Relaxed structures: In2GaAl3P6

One point defect at a time was put into In2GaAl3P6: Al vacancy (site 2 of 3); P vacancy (site 1 of 6); In vacancy (site 2 of 2). The perfect cell has 36 atoms. Its lattice was held, and the atoms relaxed.

A neutral Al vacancy (site 2 of 3) in In2GaAl3P6 (P3m1), 36-atom cell, spin-polarized, relaxed in r2SCAN (VASP):
{"group": "P31m", "cell": {"a": 6.85, "c": 19.588}, "sites": [["Al", "1a", 0, 0, 0.0058], ["Al", "2b", "1/3", "2/3", 0.0064], ["Al", "2b", "1/3", "2/3", 0.6634], ["Al", "3c", 0, 0.6662, 0.1667], ["Ga", "1a", 0, 0, 0.3253], ["Ga", "2b", "1/3", "2/3", 0.3278], ["In", "3c", 0, 0.6656, 0.8324], ["In", "3c", 0, 0.6866, 0.4972], ["P", "1a", 0, 0, 0.2042], ["P", "1a", 0, 0, 0.5641], ["P", "1a", 0, 0, 0.8847], ["P", "2b", "1/3", "2/3", 0.2057], ["P", "2b", "1/3", "2/3", 0.5431], ["P", "2b", "1/3", "2/3", 0.8858], ["P", "3c", 0, 0.6498, 0.7042], ["P", "3c", 0, 0.6666, 0.0449], ["P", "3c", 0, 0.6692, 0.3661]]}

A neutral Al vacancy (site 2 of 3) in In2GaAl3P6 (P3m1), 36-atom cell, spin-polarized, relaxed in PBEsol (VASP) (doubtful):
{"group": "P31m", "cell": {"a": 6.836, "c": 19.529}, "sites": [["Al", "1a", 0, 0, 0.9945], ["Al", "2b", "1/3", "2/3", 0.3336], ["Al", "2b", "1/3", "2/3", 0.9964], ["Al", "3c", 0, 0.6649, 0.833], ["Ga", "1a", 0, 0, 0.674], ["Ga", "2b", "1/3", "2/3", 0.6692], ["In", "3c", 0, 0.6696, 0.173], ["In", "3c", 0, 0.6926, 0.4989], ["P", "1a", 0, 0, 0.1161], ["P", "1a", 0, 0, 0.4227], ["P", "1a", 0, 0, 0.7957], ["P", "2b", "1/3", "2/3", 0.1187], ["P", "2b", "1/3", "2/3", 0.4554], ["P", "2b", "1/3", "2/3", 0.7924], ["P", "3c", 0, 0.6652, 0.956], ["P", "3c", 0, 0.6716, 0.6314], ["P", "3c", 0, 0.6798, 0.3021]]}

A neutral P vacancy (site 1 of 6) in In2GaAl3P6 (P3m1), 36-atom cell, spin-polarized, relaxed in r2SCAN (VASP):
{"group": "P31m", "cell": {"a": 6.85, "c": 19.588}, "sites": [["Al", "1a", 0, 0, 0.0155], ["Al", "1a", 0, 0, 0.6654], ["Al", "2b", "1/3", "2/3", 0.6722], ["Al", "2b", "1/3", "2/3", 0.9988], ["Al", "3c", 0, 0.667, 0.1646], ["Ga", "1a", 0, 0, 0.327], ["Ga", "2b", "1/3", "2/3", 0.3257], ["In", "3c", 0, 0.6632, 0.4973], ["In", "3c", 0, 0.7216, 0.8407], ["P", "1a", 0, 0, 0.2037], ["P", "1a", 0, 0, 0.5445], ["P", "2b", "1/3", "2/3", 0.2028], ["P", "2b", "1/3", "2/3", 0.5496], ["P", "2b", "1/3", "2/3", 0.8799], ["P", "3c", 0, 0.6639, 0.0414], ["P", "3c", 0, 0.6653, 0.3651], ["P", "3c", 0, 0.6723, 0.7077]]}

A neutral P vacancy (site 1 of 6) in In2GaAl3P6 (P3m1), 36-atom cell, spin-polarized, relaxed in PBEsol (VASP) (doubtful):
{"group": "P31m", "cell": {"a": 6.836, "c": 19.529}, "sites": [["Al", "1a", 0, 0, 0.3347], ["Al", "1a", 0, 0, 0.9899], ["Al", "2b", "1/3", "2/3", 0.0009], ["Al", "2b", "1/3", "2/3", 0.3268], ["Al", "3c", 0, 0.6681, 0.8357], ["Ga", "1a", 0, 0, 0.6728], ["Ga", "2b", "1/3", "2/3", 0.6744], ["In", "3c", 0, 0.6624, 0.5028], ["In", "3c", 0, 0.7216, 0.1586], ["P", "1a", 0, 0, 0.4559], ["P", "1a", 0, 0, 0.7958], ["P", "2b", "1/3", "2/3", 0.1205], ["P", "2b", "1/3", "2/3", 0.4498], ["P", "2b", "1/3", "2/3", 0.7973], ["P", "3c", 0, 0.6649, 0.9592], ["P", "3c", 0, 0.665, 0.6348], ["P", "3c", 0, 0.6732, 0.2913]]}

A neutral In vacancy (site 2 of 2) in In2GaAl3P6 (P3m1), 36-atom cell, spin-polarized, relaxed in r2SCAN (VASP):
{"group": "P31m", "cell": {"a": 6.85, "c": 19.588}, "sites": [["Al", "1a", 0, 0, 0.1682], ["Al", "2b", "1/3", "2/3", 0.1683], ["Al", "3c", 0, 0.3268, 0.6619], ["Al", "3c", 0, 0.3342, 0.007], ["Ga", "3c", 0, 0.3393, 0.3298], ["In", "1a", 0, 0, 0.8358], ["In", "2b", "1/3", "2/3", 0.5029], ["In", "2b", "1/3", "2/3", 0.8311], ["P", "1a", 0, 0, 0.0457], ["P", "1a", 0, 0, 0.3605], ["P", "1a", 0, 0, 0.7068], ["P", "2b", "1/3", "2/3", 0.0461], ["P", "2b", "1/3", "2/3", 0.3698], ["P", "2b", "1/3", "2/3", 0.7005], ["P", "3c", 0, 0.2821, 0.5417], ["P", "3c", 0, 0.3334, 0.207], ["P", "3c", 0, 0.3364, 0.8858]]}

A neutral In vacancy (site 2 of 2) in In2GaAl3P6 (P3m1), 36-atom cell, spin-polarized, relaxed in PBEsol (VASP) (doubtful):
{"group": "P31m", "cell": {"a": 6.836, "c": 19.529}, "sites": [["Al", "1a", 0, 0, 0.8308], ["Al", "2b", "1/3", "2/3", 0.8295], ["Al", "3c", 0, 0.3251, 0.3403], ["Al", "3c", 0, 0.3346, 0.9926], ["Ga", "3c", 0, 0.328, 0.6677], ["In", "1a", 0, 0, 0.1641], ["In", "2b", "1/3", "2/3", 0.1707], ["In", "2b", "1/3", "2/3", 0.4986], ["P", "1a", 0, 0, 0.2935], ["P", "1a", 0, 0, 0.6268], ["P", "1a", 0, 0, 0.9545], ["P", "2b", "1/3", "2/3", 0.3018], ["P", "2b", "1/3", "2/3", 0.6312], ["P", "2b", "1/3", "2/3", 0.9531], ["P", "3c", 0, 0.2697, 0.4613], ["P", "3c", 0, 0.3322, 0.7917], ["P", "3c", 0, 0.3377, 0.115]]}
